Computed properties of TlGaTi2S6 (Pmm2)

The starting structure is that of PbTiO3 (P4mm), with Pb replaced by equal parts of Tl and Ga and O replaced by S in one ordered arrangement.

How was it computed?
PBEsol: plane-wave DFT (GPAW), gave the structure
PBE0: hybrid DFT (VASP), at the PBEsol geometry
r2SCAN+rVV10: meta-GGA DFT (VASP), at the PBEsol geometry

Computing times, on virtual CPUs of a shared server
Method | k-points | One run
PBEsol (GPAW) | 6×3×5 | 6 min on 2 CPUs
r2SCAN+rVV10 (VASP) | 6×3×5 | not given
PBE0 (VASP) | 3×2×3 | not given
One run is the wall time to compute the 10-atom cell from scratch, at fixed geometry with those k-points, plus any analysis of its bands, orbitals and charges, which differs between methods.

The PBE0 k-mesh misses a band edge, which was reached by a step of 0.48 eV along the PBEsol bands. Spin-orbit coupling is left out of the properties listed below, though the crystal holds Tl. The formation energy's elemental references include the S8 molecule.

Where are the atoms?
The crystal is orthorhombic (Pmm2). Its primitive cell in JSON:
{"lattice_angstrom": [[4.7837, 0.0, 0.0], [0.0, 9.4182, 0.0], [0.0, 0.0, 5.0485]], "species": ["S", "S", "S", "S", "S", "S", "Ti", "Ti", "Ga", "Tl"], "fractional": [[0.5, 0.0, 0.5234], [0.0, 0.2663, 0.5324], [0.5, 0.242, 0.0012], [0.5, 0.5, 0.5829], [0.0, 0.7337, 0.5324], [0.5, 0.758, 0.0012], [0.5, 0.2404, 0.4227], [0.5, 0.7596, 0.4227], [0.0, 0.5, 0.6326], [0.0, 0.0, 0.9682]]}

What does the calculation predict?
Property | Method and value
Band gap (eV) | PBEsol gives 0.13, PBE0 gives 1.71, r2SCAN+rVV10 gives 0.39
Formation energy (eV/atom) | PBEsol gives −0.779
Volume per atom (Å³) | PBEsol gives 22.75
Harmonic-mean hole mass (m_e) | r2SCAN+rVV10 gives 0.67

The machine-learned potential SevenNet-0 has no result, as it relaxes the parent to another structure.